Relaxed structures: MgAl

A uniaxial stress strained MgAl along [001]. Positive strain is tensile. Indices refer to the conventional cell of the ordered crystal (P2/m). The atoms and the rest of the lattice relaxed, so that the only stress is the imposed one.

MgAl (P2/m), -0.5% uniaxial strain along [001], relaxed in PBEsol (VASP):
{"group": "P2/m", "cell": {"a": 5.13, "b": 2.979, "c": 7.648, "beta": 98.99}, "sites": [["Al", "1e", 0.5, 0.5, 0], ["Al", "2m", 0.2782, 0, 0.6973], ["Mg", "1a", 0, 0, 0], ["Mg", "2n", 0.2346, 0.5, 0.3555]]}

MgAl (P2/m), +0.5% uniaxial strain along [001], relaxed in PBEsol (VASP):
{"group": "P2/m", "cell": {"a": 5.105, "b": 2.979, "c": 7.725, "beta": 99.41}, "sites": [["Al", "1e", 0.5, 0.5, 0], ["Al", "2m", 0.2796, 0, 0.6987], ["Mg", "1a", 0, 0, 0], ["Mg", "2n", 0.2343, 0.5, 0.3569]]}

MgAl (P2/m), +1% uniaxial strain along [001], relaxed in PBEsol (VASP):
{"group": "P2/m", "cell": {"a": 5.097, "b": 2.979, "c": 7.763, "beta": 99.62}, "sites": [["Al", "1e", 0.5, 0.5, 0], ["Al", "2m", 0.2809, 0, 0.6995], ["Mg", "1a", 0, 0, 0], ["Mg", "2n", 0.2337, 0.5, 0.3576]]}

MgAl (P2/m), +1% uniaxial strain along [001], other dimensions held, relaxed in PBEsol (VASP):
{"group": "P2/m", "cell": {"a": 5.118, "b": 2.979, "c": 7.763, "beta": 99.31}, "sites": [["Al", "1e", 0.5, 0.5, 0], ["Al", "2m", 0.2818, 0, 0.6997], ["Mg", "1a", 0, 0, 0], ["Mg", "2n", 0.2328, 0.5, 0.3576]]}
